Relaxed structures: MgZn2O3

Biaxial strain was applied to MgZn2O3 in the (10-10) plane. Positive strain is tensile. The atoms and the rest of the lattice relaxed, so that the only stress is the imposed one.

MgZn2O3 (P3m1), -1.5% biaxial strain in the (10-10) plane, relaxed in PBE (VASP):
{"group": "Cm", "cell": {"a": 5.793, "b": 3.244, "c": 15.509, "beta": 90.0}, "sites": [["Mg", "2a", 0.1653, 0.5, 0.9965], ["Mg", "2a", 0.3352, 0, 0.8317], ["O", "2a", 0.1632, 0.5, 0.1248], ["O", "2a", 0.1634, 0.5, 0.4618], ["O", "2a", 0.1641, 0.5, 0.7975], ["O", "2a", 0.3362, 0, 0.9596], ["O", "2a", 0.3364, 0, 0.2938], ["O", "2a", 0.3366, 0, 0.6299], ["Zn", "2a", 0.1648, 0.5, 0.3321], ["Zn", "2a", 0.1649, 0.5, 0.6684], ["Zn", "2a", 0.3348, 0, 0.1643], ["Zn", "2a", 0.335, 0, 0.5002]]}

MgZn2O3 (P3m1), -3% biaxial strain in the (10-10) plane, relaxed in PBE (VASP):
{"group": "Cm", "cell": {"a": 5.884, "b": 3.195, "c": 15.273, "beta": 90.0}, "sites": [["Mg", "2a", 0.1638, 0.5, 0.9956], ["Mg", "2a", 0.3372, 0, 0.831], ["O", "2a", 0.1599, 0.5, 0.1253], ["O", "2a", 0.1601, 0.5, 0.4627], ["O", "2a", 0.1617, 0.5, 0.7985], ["O", "2a", 0.339, 0, 0.9602], ["O", "2a", 0.3395, 0, 0.2945], ["O", "2a", 0.3397, 0, 0.6309], ["Zn", "2a", 0.163, 0.5, 0.6678], ["Zn", "2a", 0.163, 0.5, 0.3313], ["Zn", "2a", 0.3364, 0, 0.1632], ["Zn", "2a", 0.3367, 0, 0.4995]]}

MgZn2O3 (P3m1), -4.5% biaxial strain in the (10-10) plane, relaxed in PBE (VASP):
{"group": "Cm", "cell": {"a": 5.977, "b": 3.145, "c": 15.037, "beta": 90.0}, "sites": [["Mg", "2a", 0.1624, 0.5, 0.9945], ["Mg", "2a", 0.3392, 0, 0.8302], ["O", "2a", 0.1572, 0.5, 0.1259], ["O", "2a", 0.1572, 0.5, 0.4637], ["O", "2a", 0.1594, 0.5, 0.7997], ["O", "2a", 0.3417, 0, 0.9609], ["O", "2a", 0.3422, 0, 0.2952], ["O", "2a", 0.3422, 0, 0.6322], ["Zn", "2a", 0.1606, 0.5, 0.6672], ["Zn", "2a", 0.1607, 0.5, 0.3303], ["Zn", "2a", 0.3386, 0, 0.162], ["Zn", "2a", 0.3387, 0, 0.4987]]}

MgZn2O3 (P3m1), -4.5% biaxial strain in the (10-10) plane, other dimensions held, relaxed in PBE (VASP):
{"group": "Cm", "cell": {"a": 5.705, "b": 3.145, "c": 15.037, "beta": 90.0}, "sites": [["Mg", "2a", 0.1646, 0.5, 0.0045], ["Mg", "2a", 0.3368, 0, 0.1685], ["O", "2a", 0.1611, 0.5, 0.5376], ["O", "2a", 0.1612, 0.5, 0.8754], ["O", "2a", 0.163, 0.5, 0.201], ["O", "2a", 0.3382, 0, 0.7061], ["O", "2a", 0.3382, 0, 0.3691], ["O", "2a", 0.3383, 0, 0.0399], ["Zn", "2a", 0.1633, 0.5, 0.3314], ["Zn", "2a", 0.1634, 0.5, 0.6687], ["Zn", "2a", 0.3359, 0, 0.5001], ["Zn", "2a", 0.3361, 0, 0.837]]}
